Tetragonal Nd2S2Te from first principles

This crystal was modelled from Pr2O2Te (I4/mmm) by replacing O by S, then replacing Pr by Ce, then replacing Ce by Nd.

Method
PBEsol: plane-wave DFT (VASP), gave the structure
HSE06: hybrid DFT (VASP), at the PBEsol geometry
PET-OMat-S: machine-learned potential, relaxed for itself

Computing times, on virtual CPUs of a shared AMD EPYC server
Method | k-points | One run
PBEsol (VASP) | 9×9×9 | 10 min on 16 CPUs
HSE06 (VASP) | 5×5×5 | 47 min on 16 CPUs
PET-OMat-S | n/a | under 1 s on 1 CPU
One run is the wall time to compute the 5-atom cell from scratch, at fixed geometry with those k-points, plus any analysis of its bands, orbitals and charges, which differs between methods.

A machine-learned potential finds that this structure, once disturbed, distorts and gains at least 214 meV per atom. The last PBEsol run on this cell left a force of 0.21 eV/Å, so it isn't at rest in the electronic state that this run found. Spin-orbit coupling is left out of the properties listed below, though the crystal holds Te. The formation energy's elemental references include the S8 molecule. PBEsol: Without U the 4f levels lie too near the Fermi level. HSE06: An open 4f shell can settle in one of several states. Bulk Nd2S2Te was computed with parallel spins. At its relaxed geometry under PBEsol, one antiparallel start ends within 15 meV per magnetic atom, so the true order is left open.

Structure
The crystal is tetragonal, I4/mmm (No. 139), with a = 4.393 Å, c = 13.705 Å. Its sites are S 4d (0, 1/2, 1/4); Te 2a (0, 0, 0); Nd 4e (0, 0, 0.3639).

Stability
At 0 K, PET-OMat-S finds it unstable against strain.

Properties
Property | Method and value
Band gap (eV) | PBEsol gives 0.00, HSE06 gives 1.09
Formation energy (eV/atom) | PBEsol gives −1.612, PET-OMat-S gives −1.648
Spin moment per atom (μB) | PBEsol gives 1.20, HSE06 gives 1.20
Volume per atom (Å³) | PBEsol gives 26.45, PET-OMat-S gives 29.66

It has no band gap in PBEsol. OFR2 in the program VASP has no result, as it failed a test of convergence. r2SCAN-L in the program VASP has no result, as it failed a test of convergence.